Relaxed structures: K4WO5

Biaxial strain was applied to K4WO5 in the (110) plane. Positive strain is tensile. Indices refer to the conventional cell of the ordered crystal (I4). The atoms and the rest of the lattice relaxed, so that the only stress is the imposed one.

K4WO5 (I4), relaxed in PBEsol (VASP):
{"group": "I4", "cell": {"a": 8.003, "c": 5.475}, "sites": [["K", "8c", 0.1026, 0.2997, 0.0054], ["O", "2a", 0, 0, 0.1226], ["O", "8c", 0.0715, 0.2217, 0.5258], ["W", "2a", 0, 0, 0.4531]]}

K4WO5 (I4), relaxed in PBEsol+D3(BJ)-ATM (our DFT code):
{"group": "I4", "cell": {"a": 7.84, "c": 5.373}, "sites": [["K", "8c", 0.0946, 0.3037, 0.0062], ["O", "2a", 0, 0, 0.1191], ["O", "8c", 0.0756, 0.2245, 0.5258], ["W", "2a", 0, 0, 0.4534]]}

K4WO5 (I4), -1% biaxial strain in the (110) plane, relaxed in HSE06 (our DFT code):
{"group": "C2", "cell": {"a": 11.279, "b": 5.521, "c": 7.889, "beta": 133.11}, "sites": [["K", "4c", 0.1103, 0.9979, 0.8137], ["K", "4c", 0.1995, 0.5078, 0.5992], ["O", "2a", 0, 0.1291, 0], ["O", "4c", 0.071, 0.5084, 0.8434], ["O", "4c", 0.2082, 0.5451, 0.2751], ["W", "2a", 0, 0.4532, 0]]}

K4WO5 (I4), -1% biaxial strain in the (110) plane, relaxed in PBEsol (VASP):
{"group": "C2", "cell": {"a": 11.202, "b": 5.42, "c": 7.9, "beta": 133.86}, "sites": [["K", "4c", 0.1041, 0.003, 0.8044], ["K", "4c", 0.1985, 0.5097, 0.5994], ["O", "2a", 0, 0.1195, 0], ["O", "4c", 0.0736, 0.5161, 0.8463], ["O", "4c", 0.2167, 0.5351, 0.2874], ["W", "2a", 0, 0.4532, 0]]}

K4WO5 (I4), -1% biaxial strain in the (110) plane, relaxed in r2SCAN (our DFT code):
{"group": "C2", "cell": {"a": 11.161, "b": 5.465, "c": 7.886, "beta": 133.98}, "sites": [["K", "4c", 0.0987, 0.0016, 0.7972], ["K", "4c", 0.1971, 0.5083, 0.6023], ["O", "2a", 0, 0.1247, 0], ["O", "4c", 0.0751, 0.5164, 0.849], ["O", "4c", 0.2164, 0.5351, 0.2884], ["W", "2a", 0, 0.4532, 0]]}

K4WO5 (I4), +1% biaxial strain in the (110) plane, relaxed in HSE06 (our DFT code):
{"group": "C2", "cell": {"a": 11.266, "b": 5.633, "c": 7.837, "beta": 132.83}, "sites": [["K", "4c", 0.1117, 0.9947, 0.8168], ["K", "4c", 0.1997, 0.5044, 0.6006], ["O", "2a", 0, 0.1359, 0], ["O", "4c", 0.071, 0.5029, 0.8408], ["O", "4c", 0.2053, 0.5532, 0.2716], ["W", "2a", 0, 0.4543, 0]]}

K4WO5 (I4), +1% biaxial strain in the (110) plane, relaxed in PBEsol (VASP):
{"group": "C2", "cell": {"a": 11.232, "b": 5.53, "c": 7.872, "beta": 133.48}, "sites": [["K", "4c", 0.1078, 0.9992, 0.8105], ["K", "4c", 0.1996, 0.5075, 0.6002], ["O", "2a", 0, 0.1261, 0], ["O", "4c", 0.0726, 0.5106, 0.8432], ["O", "4c", 0.213, 0.5432, 0.2822], ["W", "2a", 0, 0.4536, 0]]}

K4WO5 (I4), +1% biaxial strain in the (110) plane, relaxed in r2SCAN (our DFT code):
{"group": "C2", "cell": {"a": 11.2, "b": 5.575, "c": 7.858, "beta": 133.58}, "sites": [["K", "4c", 0.1029, 0.9975, 0.8041], ["K", "4c", 0.1984, 0.5065, 0.6032], ["O", "2a", 0, 0.1312, 0], ["O", "4c", 0.0738, 0.5097, 0.8452], ["O", "4c", 0.2123, 0.5441, 0.2824], ["W", "2a", 0, 0.4538, 0]]}

K4WO5 (I4), +1% biaxial strain in the (110) plane, relaxed in PBEsol+D3(BJ)-ATM (our DFT code):
{"group": "C2", "cell": {"a": 11.036, "b": 5.426, "c": 7.817, "beta": 134.28}, "sites": [["K", "4c", 0.0969, 0.0028, 0.7947], ["K", "4c", 0.1968, 0.5071, 0.6019], ["O", "2a", 0, 0.1223, 0], ["O", "4c", 0.0761, 0.5201, 0.8488], ["O", "4c", 0.2209, 0.5324, 0.2943], ["W", "2a", 0, 0.4536, 0]]}

K4WO5 (I4), +2% biaxial strain in the (110) plane, relaxed in HSE06 (our DFT code):
{"group": "C2", "cell": {"a": 11.205, "b": 5.689, "c": 7.759, "beta": 131.64}, "sites": [["K", "4c", 0.1157, 0.9903, 0.8235], ["K", "4c", 0.1989, 0.5032, 0.6006], ["O", "2a", 0, 0.1397, 0], ["O", "4c", 0.0717, 0.4945, 0.8368], ["O", "4c", 0.1989, 0.5646, 0.2629], ["W", "2a", 0, 0.4556, 0]]}

K4WO5 (I4), +2% biaxial strain in the (110) plane, relaxed in PBEsol (VASP):
{"group": "C2", "cell": {"a": 11.169, "b": 5.584, "c": 7.779, "beta": 132.19}, "sites": [["K", "4c", 0.1124, 0.9939, 0.8178], ["K", "4c", 0.1991, 0.5073, 0.6011], ["O", "2a", 0, 0.1298, 0], ["O", "4c", 0.0732, 0.4998, 0.8382], ["O", "4c", 0.2058, 0.557, 0.2724], ["W", "2a", 0, 0.4547, 0]]}

K4WO5 (I4), +2% biaxial strain in the (110) plane, relaxed in r2SCAN (our DFT code):
{"group": "C2", "cell": {"a": 11.151, "b": 5.63, "c": 7.776, "beta": 132.38}, "sites": [["K", "4c", 0.1081, 0.9923, 0.8122], ["K", "4c", 0.1983, 0.5069, 0.6037], ["O", "2a", 0, 0.1347, 0], ["O", "4c", 0.0741, 0.4982, 0.8401], ["O", "4c", 0.2049, 0.5583, 0.2722], ["W", "2a", 0, 0.4547, 0]]}

K4WO5 (I4), +2% biaxial strain in the (110) plane, relaxed in PBEsol+D3(BJ)-ATM (our DFT code):
{"group": "C2", "cell": {"a": 10.986, "b": 5.48, "c": 7.769, "beta": 133.36}, "sites": [["K", "4c", 0.1005, 0.9983, 0.8003], ["K", "4c", 0.1972, 0.5078, 0.6025], ["O", "2a", 0, 0.1257, 0], ["O", "4c", 0.0765, 0.5117, 0.8453], ["O", "4c", 0.2156, 0.5427, 0.2867], ["W", "2a", 0, 0.454, 0]]}

K4WO5 (I4), +2% biaxial strain in the (110) plane, other dimensions held, relaxed in HSE06 (our DFT code):
{"group": "C2", "cell": {"a": 11.392, "b": 5.689, "c": 8.136, "beta": 134.43}, "sites": [["K", "4c", 0.1097, 0.9995, 0.4068], ["K", "4c", 0.2068, 0.5019, 0.8173], ["O", "2a", 0, 0.8616, 0], ["O", "4c", 0.0642, 0.4629, 0.2778], ["O", "4c", 0.2192, 0.4814, 0.1506], ["W", "2a", 0, 0.5463, 0]]}

K4WO5 (I4), +2% biaxial strain in the (110) plane, other dimensions held, relaxed in PBEsol (VASP):
{"group": "C2", "cell": {"a": 11.318, "b": 5.584, "c": 8.083, "beta": 134.43}, "sites": [["K", "4c", 0.1079, 0.0015, 0.8126], ["K", "4c", 0.2018, 0.5044, 0.5944], ["O", "2a", 0, 0.1286, 0], ["O", "4c", 0.0709, 0.5199, 0.8488], ["O", "4c", 0.2177, 0.5336, 0.2845], ["W", "2a", 0, 0.4531, 0]]}

K4WO5 (I4), +2% biaxial strain in the (110) plane, other dimensions held, relaxed in r2SCAN (our DFT code):
{"group": "C2", "cell": {"a": 11.277, "b": 5.63, "c": 8.054, "beta": 134.43}, "sites": [["K", "4c", 0.1026, 0.9966, 0.4023], ["K", "4c", 0.2032, 0.5001, 0.8062], ["O", "2a", 0, 0.8662, 0], ["O", "4c", 0.068, 0.4658, 0.2849], ["O", "4c", 0.2217, 0.4807, 0.1495], ["W", "2a", 0, 0.5466, 0]]}
